TbFeP2 (P4/nmm)

The starting structure is that of PrAuAs2 (Cmce), with Pr replaced by Tb, Au replaced by Fe, and As replaced by P.

Method
VASP relaxed the atoms and the lattice in PBE, with PBE PAW potentials (P, Fe_pv, Tb_3), a 520 eV cutoff, Gaussian smearing of 0.1 eV and 7×7×2 k-points along the computed cell's own vectors. The spins are collinear and spin–orbit coupling is left out, so no moment has an orbital part. An atom's moment is the part within a sphere round it, so the atoms' moments needn't add up to the cell's.

Computing times, on virtual CPUs of a shared Intel Xeon server
Method | k-points | Work | Runs | Total CPU time
PBE (VASP) | 7×7×2 | 1 cell of 16 atoms, relaxed | 14 | 4.9 h
A total includes any relaxation, mostly from another method's geometry, and further runs for band edges, spin states, other properties or references, whose cells and meshes can differ.

A machine-learned potential finds that the relaxed structure, once disturbed, distorts and gains about 6 meV per atom or more. The 4f electrons of Tb are frozen in the core, as in Tb³⁺, so no computed moment includes theirs. By Hund's rules the free ion has 9 μB, from spin and orbit together, and a crystal's field can lower that. The PBE formation energy is against the pure elements, each relaxed by the same method, and has no fitted corrections. In a test on known compounds, such values lay typically 0.05 eV per atom from measured enthalpies, and over 0.18 in one case of ten. It doesn't show whether the crystal is stable against other compounds.

Structure
The crystal is tetragonal, P4/nmm (No. 129, origin choice 1), with a = 3.725 Å, c = 9.500 Å. These and the sites are of the conventional cell, and the computed one has 16 atoms.

Element | Site | Position | Spin moment in PBE, without the 4f electrons of Tb (μB)
P | 2a | 0, 0, 0 | 0.00
P | 2c | 1/2, 0, 0.3751 | 0.00
Fe | 2b | 0, 0, 1/2 | 0.00
Tb | 2c | 0, 1/2, 0.2326 | 0.00

Results
Property | Method and value
Net spin moment of the 16-atom cell, without the 4f electrons of Tb | PBE gives 0.00 μB
Formation energy | PBE gives −1.002 eV/atom
Volume | PBE gives 16.48 Å³ per atom

In PBE the state given has no atom with a moment of 0.1 μB or more, and no gap or one of under 0.1 eV. Its spins started with sizes of 3 μB on Fe. The crystal was first relaxed from a start with parallel spins, and two other patterns of signs were then tried at that geometry. Both ended with much the same moments as the first. An order that wasn't tried may lie lower. The relaxation kept the symmetry of the atoms and their starting spins. Any distortions of under 0.02 Å were then averaged out. The crystal started in the space group Cmce and ended in P4/nmm.